Relaxed structures: Co3Zn

One point defect at a time was put into Co3Zn: Co vacancy (next to 12 Co); Co vacancy (next to 8 Co and 4 Zn); Co-on-Zn antisite. The perfect cell has 32 atoms. Its lattice was held, and the atoms relaxed.

Co3Zn (P4/mmm), spin-polarized, relaxed in PBEsol:
{"group": "P4/mmm", "cell": {"a": 2.52, "c": 6.906}, "sites": [["Co", "1a", 0, 0, 0], ["Co", "2h", 0.5, 0.5, 0.2365], ["Zn", "1b", 0, 0, 0.5]]}

A neutral Co vacancy (next to 12 Co) in Co3Zn (P4/mmm), 32-atom cell, spin-polarized, relaxed in PBEsol:
{"group": "I4/mmm", "cell": {"a": 7.128, "c": 13.811}, "sites": [["Co", "2b", 0, 0, 0.5], ["Co", "4c", 0, 0.5, 0], ["Co", "8h", 0.2478, 0.2478, 0.5], ["Co", "16n", 0, 0.2414, 0.1147], ["Co", "16n", 0, 0.2513, 0.3819], ["Zn", "4d", 0, 0.5, 0.25], ["Zn", "4e", 0, 0, 0.251], ["Zn", "8f", 0.25, 0.25, 0.25]]}

A neutral Co vacancy (next to 12 Co) in Co3Zn (P4/mmm), 32-atom cell, spin-polarized, relaxed in r2SCAN:
{"group": "I4/mmm", "cell": {"a": 7.19, "c": 14.163}, "sites": [["Co", "2b", 0, 0, 0.5], ["Co", "4c", 0, 0.5, 0], ["Co", "8h", 0.2496, 0.2496, 0], ["Co", "16n", 0, 0.2454, 0.1156], ["Co", "16n", 0, 0.2505, 0.3817], ["Zn", "4d", 0, 0.5, 0.25], ["Zn", "4e", 0, 0, 0.2493], ["Zn", "8f", 0.25, 0.25, 0.25]]}

A neutral Co vacancy (next to 8 Co and 4 Zn) in Co3Zn (P4/mmm), 32-atom cell, spin-polarized, relaxed in PBEsol:
{"group": "I4mm", "cell": {"a": 7.128, "c": 13.811}, "sites": [["Co", "2a", 0, 0, 0.3797], ["Co", "2a", 0, 0, 0.618], ["Co", "2a", 0, 0, 0.8837], ["Co", "4b", 0, 0.5, 0.1187], ["Co", "4b", 0, 0.5, 0.3841], ["Co", "8c", 0.2494, 0.2494, 0.6181], ["Co", "8c", 0.25, 0.25, 0.8814], ["Co", "8d", 0, 0.2485, 0.4997], ["Co", "8d", 0, 0.2493, 0.0008], ["Zn", "8d", 0, 0.248, 0.2482], ["Zn", "8d", 0, 0.2508, 0.7506]]}

A neutral Co vacancy (next to 8 Co and 4 Zn) in Co3Zn (P4/mmm), 32-atom cell, spin-polarized, relaxed in r2SCAN:
{"group": "I4mm", "cell": {"a": 7.19, "c": 14.163}, "sites": [["Co", "2a", 0, 0, 0.3811], ["Co", "2a", 0, 0, 0.6188], ["Co", "2a", 0, 0, 0.8829], ["Co", "4b", 0, 0.5, 0.119], ["Co", "4b", 0, 0.5, 0.3831], ["Co", "8c", 0.2489, 0.2489, 0.3812], ["Co", "8c", 0.2494, 0.2494, 0.1185], ["Co", "8d", 0, 0.2492, 0.5004], ["Co", "8d", 0, 0.2496, 0.0008], ["Zn", "8d", 0, 0.2473, 0.2475], ["Zn", "8d", 0, 0.2508, 0.7504]]}

A neutral Co-on-Zn antisite in Co3Zn (P4/mmm), 32-atom cell, spin-polarized, relaxed in PBEsol:
{"group": "I4/mmm", "cell": {"a": 7.128, "c": 13.811}, "sites": [["Co", "2a", 0, 0, 0], ["Co", "4d", 0, 0.5, 0.25], ["Co", "4e", 0, 0, 0.2523], ["Co", "8f", 0.25, 0.25, 0.25], ["Co", "16n", 0, 0.2449, 0.1307], ["Co", "16n", 0, 0.2519, 0.3687], ["Zn", "2b", 0, 0, 0.5], ["Zn", "4c", 0, 0.5, 0], ["Zn", "8h", 0.2471, 0.2471, 0]]}

A neutral Co-on-Zn antisite in Co3Zn (P4/mmm), 32-atom cell, spin-polarized, relaxed in r2SCAN:
{"group": "I4/mmm", "cell": {"a": 7.19, "c": 14.163}, "sites": [["Co", "2a", 0, 0, 0], ["Co", "4d", 0, 0.5, 0.25], ["Co", "4e", 0, 0, 0.2505], ["Co", "8f", 0.25, 0.25, 0.25], ["Co", "16n", 0, 0.2469, 0.1301], ["Co", "16n", 0, 0.2509, 0.3685], ["Zn", "2b", 0, 0, 0.5], ["Zn", "4c", 0, 0.5, 0], ["Zn", "8h", 0.249, 0.249, 0]]}
